Relaxed structures: In3SbS6

In In3SbS6, one Sb atom in 4 was replaced by Si, Hf or Pb. All runs used one cell of 40 atoms, in which the atoms and the lattice relaxed.

In3SbS6 (P21/m), relaxed in r2SCAN+rVV10:
{"group": "P2_1/m", "cell": {"a": 10.664, "b": 3.861, "c": 12.288, "beta": 114.6}, "sites": [["In", "2e", 0.1037, 0.25, 0.1328], ["In", "2e", 0.1519, 0.75, 0.5308], ["In", "2e", 0.4913, 0.25, 0.7123], ["S", "2e", 0.041, 0.25, 0.3916], ["S", "2e", 0.0813, 0.25, 0.9187], ["S", "2e", 0.2609, 0.75, 0.247], ["S", "2e", 0.2702, 0.25, 0.7448], ["S", "2e", 0.4002, 0.75, 0.5659], ["S", "2e", 0.4429, 0.25, 0.0891], ["Sb", "2e", 0.3197, 0.75, 0.9085]]}

Si substituting for Sb in In3SbS6 (P21/m), 1 in 4, spin-polarized, relaxed in r2SCAN (doubtful: the result may have an error that comes from the set-up or the analysis):
40
Lattice="0 -7.7495 0 10.761 0 -0.1358 5.6844 3.8747 11.4937" pbc="T T T"
Sb 3.977 -0.969 0.779
S 1.302 -6.788 0.918
S 6.549 -4.843 0.941
S 1.302 -2.899 0.918
S 6.478 -0.969 0.944
In 10.369 -4.843 1.349
In 10.357 -0.969 1.322
Si 4.47 -4.843 1.483
S 9.305 -6.791 2.686
S 9.305 -2.896 2.686
S 4.33 -6.572 2.797
S 4.33 -3.115 2.797
In 6.887 -2.936 3.201
In 6.887 0.999 3.201
S 12.457 -4.843 4.34
S 12.619 -0.969 4.369
S 6.61 -0.969 4.793
S 6.73 -4.843 4.883
In 4.224 -4.843 5.148
In 4.247 -0.969 5.524
In 12.115 -2.915 5.892
In 12.115 0.977 5.892
S 9.727 -2.97 6.546
S 9.727 1.033 6.546
S 3.789 -2.989 6.877
S 3.789 1.052 6.877
In 9.518 -0.969 8.052
In 9.619 -4.843 8.349
S 12.172 2.906 8.523
S 12.002 -0.969 8.573
S 7.139 -0.969 8.671
S 7.147 2.906 8.69
In 6.119 -2.911 10.045
In 6.119 0.974 10.045
Sb 12.448 -2.944 10.321
Sb 12.448 1.006 10.321
S 15.16 -0.969 10.445
S 15.133 2.906 10.447
S 9.943 -2.974 10.485
S 9.943 1.037 10.485

Si substituting for Sb in In3SbS6 (P21/m), 1 in 4, spin-polarized, relaxed in PBEsol (doubtful: this method may have relaxed the cell to another structure than the given one):
40
Lattice="0 -7.6525 0 10.6002 0 -0.2588 5.4621 3.8262 11.0165" pbc="T T T"
S 1.371 -6.711 0.92
Si 4.347 -4.783 0.899
S 6.551 -4.783 0.85
S 1.371 -2.855 0.92
Sb 3.843 -0.957 0.89
S 6.396 -0.957 0.85
In 10.243 -0.957 1.228
In 10.318 -4.783 1.381
S 4.249 -6.487 2.568
S 4.249 -3.079 2.568
S 9.204 -2.835 2.601
S 9.204 0.922 2.601
In 6.762 -2.889 3.027
In 6.762 0.976 3.027
S 12.094 -4.783 3.936
S 12.304 -0.957 3.923
S 6.508 -0.957 4.644
S 6.59 -4.783 4.7
In 4.059 -4.783 4.808
In 4.094 -0.957 5.16
In 11.803 -2.854 5.514
In 11.803 0.941 5.514
S 9.395 -2.765 6.109
S 9.395 0.852 6.109
S 3.627 -2.963 6.565
S 3.627 1.05 6.565
In 9.237 -4.783 7.561
In 9.327 -0.957 7.938
S 11.875 -0.957 8.024
S 11.685 2.87 8.087
S 6.834 -0.957 8.186
S 6.928 2.87 8.335
In 5.889 -2.831 9.618
In 5.889 0.918 9.618
Sb 12.241 -2.867 9.857
Sb 12.241 0.954 9.857
S 14.756 2.87 9.867
S 14.77 -0.957 10.018
S 9.703 -2.661 10.155
S 9.703 0.748 10.155

Si substituting for Sb in In3SbS6 (P21/m), 1 in 4, spin-polarized, relaxed in r2SCAN+rVV10 (doubtful: the result may have an error that comes from the set-up or the analysis):
40
Lattice="0 -7.7013 0 10.6359 0 -0.2901 5.4484 3.8506 11.0825" pbc="T T T"
Sb 3.875 -0.963 0.713
S 6.468 -4.813 0.828
S 6.402 -0.963 0.847
S 1.317 -6.745 0.856
S 1.317 -2.881 0.856
In 10.291 -4.813 1.214
In 10.273 -0.963 1.177
Si 4.359 -4.813 1.316
S 9.225 -2.876 2.531
S 9.225 0.951 2.531
S 4.244 -6.536 2.66
S 4.244 -3.091 2.66
In 6.804 -2.914 3.038
In 6.804 0.988 3.038
S 12.266 -4.813 4.036
S 12.427 -0.963 4.05
S 6.534 -0.963 4.634
S 6.644 -4.813 4.716
In 4.148 -4.813 5.021
In 4.175 -0.963 5.37
In 11.879 -2.888 5.595
In 11.879 0.963 5.595
S 9.447 -2.935 6.115
S 9.447 1.01 6.115
S 3.707 -2.966 6.738
S 3.707 1.04 6.738
In 9.221 -0.963 7.659
In 9.307 -4.813 7.881
S 11.859 -4.813 8.036
S 11.734 -0.963 8.072
S 6.828 -0.963 8.228
S 6.847 2.888 8.257
In 5.821 -2.891 9.597
In 5.821 0.965 9.597
Sb 12.167 -2.922 9.845
Sb 12.167 0.997 9.845
S 14.766 -0.963 9.928
S 14.743 2.888 9.919
S 9.647 -2.925 10
S 9.647 1 10

Si substituting for Sb in In3SbS6 (P21/m), 1 in 4, spin-polarized, relaxed in HSE06:
40
Lattice="0 -7.7282 0 10.8681 0 0.2476 6.1639 3.8641 12.5501" pbc="T T T"
S 1.295 -6.772 1.04
S 1.295 -2.888 1.04
Sb 4.072 -0.966 0.978
S 6.61 -4.83 1.246
S 6.535 -0.966 1.215
In 10.422 -4.83 1.717
In 10.416 -0.966 1.7
Si 4.538 -4.83 1.776
S 9.339 -6.772 3.033
S 9.339 -2.889 3.033
S 4.352 -6.56 3.064
S 4.352 -3.101 3.064
In 6.907 -2.931 3.454
In 6.907 0.999 3.454
S 6.776 -4.83 5.147
S 12.631 -4.83 5.079
S 6.653 -0.966 5.056
S 12.796 -0.966 5.13
In 4.303 -4.83 5.437
In 4.334 -0.966 5.849
In 12.386 -2.916 6.63
In 12.386 0.984 6.63
S 3.909 -2.995 7.195
S 3.909 1.063 7.195
S 10.238 -2.977 7.777
S 10.238 1.045 7.777
In 10.174 -0.966 9.279
In 10.28 2.898 9.617
S 12.823 2.898 9.848
S 7.799 -0.966 9.88
S 12.611 -0.966 9.901
S 7.8 2.898 9.888
In 6.727 -2.904 11.201
In 6.727 0.972 11.201
Sb 13.023 -2.939 11.609
Sb 13.023 1.007 11.609
S 10.542 -2.981 11.757
S 15.834 -0.966 11.846
S 10.542 1.049 11.757
S 15.801 2.898 11.85

Hf substituting for Sb in In3SbS6 (P21/m), 1 in 4, relaxed in r2SCAN:
40
Lattice="0 -7.7224 0 10.7577 0 -0.2362 5.5625 3.8612 11.3785" pbc="T T T"
S 1.624 -6.448 0.796
Hf 3.709 -4.826 0.842
S 1.624 -3.205 0.796
S 6.39 -4.826 0.88
S 6.662 -0.965 1.005
In 9.202 -0.965 1.16
In 10.339 -4.826 1.281
Sb 3.165 -0.965 1.509
S 9.353 -6.72 2.641
S 9.353 -2.933 2.641
S 4.19 -6.571 2.727
S 4.19 -3.082 2.727
In 6.76 -2.93 2.957
In 6.76 1 2.957
S 12.411 -4.826 4.328
S 12.679 -0.965 4.32
S 6.655 -0.965 4.627
S 6.687 -4.826 4.666
In 4.205 -4.826 5.08
In 4.345 -0.965 5.501
In 12.171 -2.883 5.89
In 12.171 0.953 5.89
S 9.732 -2.797 6.397
S 9.732 0.866 6.397
S 3.892 -2.998 6.865
S 3.892 1.067 6.865
In 9.52 -4.826 7.852
In 9.588 -0.965 8.221
S 7.049 -0.965 8.362
S 12.201 -0.965 8.389
S 11.959 2.896 8.459
S 7.178 2.896 8.56
In 6.158 -2.838 9.842
In 6.158 0.907 9.842
Sb 12.305 -2.827 10.227
Sb 12.305 0.896 10.227
S 15.277 2.896 10.158
S 9.834 -2.732 10.339
S 15.144 -0.965 10.281
S 9.834 0.801 10.339

Hf substituting for Sb in In3SbS6 (P21/m), 1 in 4, relaxed in PBEsol:
40
Lattice="0 -7.6754 0 10.5508 0 -0.3151 5.3663 3.8377 11.1186" pbc="T T T"
S 1.573 -6.46 0.784
Hf 3.584 -4.797 0.803
S 6.257 -4.797 0.826
S 1.573 -3.135 0.784
S 6.469 -0.959 0.876
Sb 3.59 -0.959 0.982
In 9.086 -0.959 1.112
In 10.154 -4.797 1.163
S 9.169 -6.67 2.578
S 4.092 -6.59 2.611
S 4.092 -3.005 2.611
S 9.169 -2.924 2.578
In 6.621 -2.94 2.914
In 6.621 1.021 2.914
S 12.224 -4.797 4.143
S 12.383 -0.959 4.13
S 6.55 -0.959 4.54
S 6.587 -4.797 4.647
In 4.149 -4.797 5.147
In 4.219 -0.959 5.339
In 11.886 -2.86 5.71
In 11.886 0.942 5.71
S 9.426 -2.812 6.103
S 9.426 0.893 6.103
S 3.789 -2.927 6.829
S 3.789 1.008 6.829
In 9.233 -4.797 7.62
In 9.253 -0.959 7.859
S 6.761 -0.959 8.105
S 11.798 -0.959 8.112
S 11.667 2.878 8.182
S 6.894 2.878 8.32
In 5.888 -2.819 9.597
In 5.888 0.9 9.597
S 14.78 2.878 9.82
S 14.645 -0.959 9.926
Sb 12.054 -2.819 9.974
Sb 12.054 0.9 9.974
S 9.531 -2.75 10.109
S 9.531 0.831 10.109

Hf substituting for Sb in In3SbS6 (P21/m), 1 in 4, relaxed in r2SCAN+rVV10:
40
Lattice="0 -7.6926 0 10.6414 0 -0.3651 5.3585 3.8463 11.0379" pbc="T T T"
S 1.587 -6.435 0.732
S 1.587 -3.181 0.732
Hf 3.655 -4.808 0.768
S 6.335 -4.808 0.803
S 6.574 -0.962 0.89
In 9.123 -0.962 1.039
In 10.249 -4.808 1.155
Sb 3.129 -0.962 1.409
S 9.278 -6.699 2.518
S 9.278 -2.917 2.518
S 4.143 -6.546 2.651
S 4.143 -3.07 2.651
In 6.706 -2.928 2.868
In 6.706 1.005 2.868
S 12.501 -0.962 4.048
S 12.238 -4.808 4.063
S 6.594 -0.962 4.508
S 6.632 -4.808 4.58
In 4.143 -4.808 4.971
In 4.276 -0.962 5.371
In 11.955 -2.868 5.633
In 11.955 0.944 5.633
S 9.483 -2.788 6.024
S 9.483 0.865 6.024
S 3.814 -2.982 6.749
S 3.814 1.059 6.749
In 9.254 -4.808 7.478
In 9.324 -0.962 7.834
S 6.794 -0.962 8.001
S 11.93 -0.962 7.972
S 11.705 2.885 8.047
S 6.93 2.885 8.219
In 5.869 -2.826 9.444
In 5.869 0.903 9.444
S 14.903 2.885 9.686
Sb 12.052 -2.824 9.835
S 14.783 -0.962 9.833
Sb 12.052 0.9 9.835
S 9.577 -2.731 9.937
S 9.577 0.808 9.937

Hf substituting for Sb in In3SbS6 (P21/m), 1 in 4, relaxed in HSE06:
40
Lattice="0 -7.6848 0 10.824 0 0.184 6.0685 3.8424 12.6244" pbc="T T T"
S 1.682 -6.418 0.985
S 1.682 -3.188 0.985
Hf 3.76 -4.803 1.098
S 6.421 -4.803 1.202
S 6.723 -0.961 1.339
Sb 3.314 -0.961 1.632
In 9.249 -0.961 1.572
In 10.365 -4.803 1.733
S 4.151 -6.575 2.982
S 4.151 -3.031 2.982
S 9.352 -6.684 3.058
S 9.352 -2.922 3.058
In 6.727 -6.693 3.213
In 6.727 -2.912 3.213
S 6.654 -4.803 4.937
S 6.655 -0.961 4.922
S 12.547 -4.803 5.146
S 12.746 -0.961 5.122
In 4.255 -4.803 5.499
In 4.373 -0.961 5.784
In 12.372 -2.862 6.683
In 12.372 0.941 6.683
S 3.962 -2.952 7.228
S 3.962 1.031 7.228
S 10.239 -2.789 7.85
S 10.239 0.868 7.85
In 10.227 -4.803 9.351
In 10.27 -0.961 9.709
S 7.73 -0.961 9.781
S 12.876 -0.961 9.932
S 7.868 2.882 9.997
S 12.624 2.882 10.005
In 6.846 -2.819 11.265
In 6.846 0.897 11.265
Sb 12.913 -2.806 11.713
Sb 12.913 0.885 11.713
S 10.453 -2.707 11.814
S 10.453 0.785 11.814
S 15.976 2.882 11.858
S 15.825 -0.961 11.963

Pb substituting for Sb in In3SbS6 (P21/m), 1 in 4, relaxed in r2SCAN:
40
Lattice="0 -7.7261 0 10.8863 0 -0.1644 5.7188 3.863 11.3293" pbc="T T T"
S 6.526 -4.829 0.75
S 6.554 -0.966 0.833
S 1.241 -6.753 0.888
S 1.241 -2.904 0.888
Pb 3.639 -4.829 0.965
Sb 4.074 -0.966 1.103
In 10.35 -4.829 1.224
In 10.413 -0.966 1.296
S 9.369 -6.749 2.604
S 9.369 -2.908 2.604
S 4.468 -2.791 2.89
S 4.468 0.86 2.89
In 6.982 -2.868 3.231
In 6.982 0.936 3.231
S 12.812 -4.829 4.359
S 12.648 -0.966 4.371
S 6.784 -4.829 4.81
S 6.863 -0.966 4.879
In 4.313 -0.966 5.103
In 4.354 -4.829 5.424
In 12.349 -2.913 5.949
In 12.349 0.982 5.949
S 9.877 -2.925 6.4
S 9.877 0.994 6.4
S 3.964 -2.82 6.841
S 3.964 0.889 6.841
In 9.675 -0.966 8.007
In 9.707 -4.829 8.129
S 12.283 -4.829 8.293
S 12.233 -0.966 8.351
S 7.201 2.897 8.488
S 7.253 -0.966 8.561
In 6.128 -2.913 9.795
In 6.128 0.982 9.795
S 10.033 -2.947 10.18
Sb 12.511 -2.849 10.196
S 15.29 -0.966 10.159
Sb 12.511 0.918 10.196
S 10.033 1.016 10.18
S 15.283 2.897 10.246

Pb substituting for Sb in In3SbS6 (P21/m), 1 in 4, relaxed in PBEsol:
40
Lattice="0 -7.6652 0 10.6648 0 -0.3315 5.4221 3.8326 10.9059" pbc="T T T"
S 1.275 -6.716 0.807
S 6.421 -4.791 0.763
S 1.275 -2.865 0.807
S 6.421 -0.958 0.776
Pb 3.58 -4.791 0.885
Sb 3.889 -0.958 0.93
In 10.189 -4.791 1.09
In 10.242 -0.958 1.166
S 9.254 -6.693 2.482
S 9.254 -2.888 2.482
S 4.27 -2.772 2.774
S 4.27 0.855 2.774
In 6.807 -2.866 2.952
In 6.807 0.95 2.952
S 12.448 -4.791 3.99
S 12.308 -0.958 4.007
S 6.646 -4.791 4.591
S 6.725 -0.958 4.621
In 4.197 -0.958 4.93
In 4.218 -4.791 5.179
In 11.978 -2.888 5.593
In 11.978 0.972 5.593
S 9.489 -2.911 5.977
S 9.489 0.995 5.977
S 3.819 -2.813 6.658
S 3.819 0.896 6.658
In 9.288 -0.958 7.57
In 9.329 -4.791 7.704
S 11.903 -4.791 7.847
S 11.824 -0.958 7.883
S 6.819 -4.791 8.027
S 6.866 -0.958 8.101
In 5.76 -2.894 9.33
In 5.76 0.978 9.33
S 14.735 -0.958 9.639
S 9.654 -2.929 9.728
Sb 12.179 -2.842 9.729
Sb 12.179 0.926 9.729
S 9.654 1.012 9.728
S 14.72 2.874 9.727

Pb substituting for Sb in In3SbS6 (P21/m), 1 in 4, relaxed in r2SCAN+rVV10:
40
Lattice="0 -7.7035 0 10.7531 0 -0.36 5.4383 3.8518 10.8714" pbc="T T T"
S 6.453 -4.815 0.705
S 1.259 -6.742 0.819
S 1.259 -2.888 0.819
S 6.472 -0.963 0.762
Pb 3.561 -4.815 0.856
Sb 3.963 -0.963 0.945
In 10.28 -4.815 1.061
In 10.348 -0.963 1.148
S 9.288 -6.727 2.414
S 9.288 -2.902 2.414
S 4.342 -2.784 2.765
S 4.342 0.858 2.765
In 6.881 -2.866 2.996
In 6.881 0.94 2.996
S 12.546 -4.815 3.944
S 12.395 -0.963 3.975
S 6.68 -4.815 4.59
S 6.765 -0.963 4.652
In 4.215 -0.963 4.909
In 4.241 -4.815 5.175
In 12.063 -2.912 5.55
In 12.063 0.986 5.55
S 9.557 -2.93 5.907
S 9.557 1.004 5.907
S 3.846 -2.825 6.634
S 3.846 0.899 6.634
In 9.327 -0.963 7.468
In 9.379 -4.815 7.634
S 11.962 -4.815 7.757
S 11.875 -0.963 7.818
S 6.885 -4.815 8.035
S 6.95 -0.963 8.146
In 5.759 -2.913 9.287
In 5.759 0.987 9.287
S 14.852 -0.963 9.567
S 9.714 -2.95 9.66
Sb 12.209 -2.839 9.678
Sb 12.209 0.913 9.678
S 9.714 1.024 9.66
S 14.846 2.889 9.665
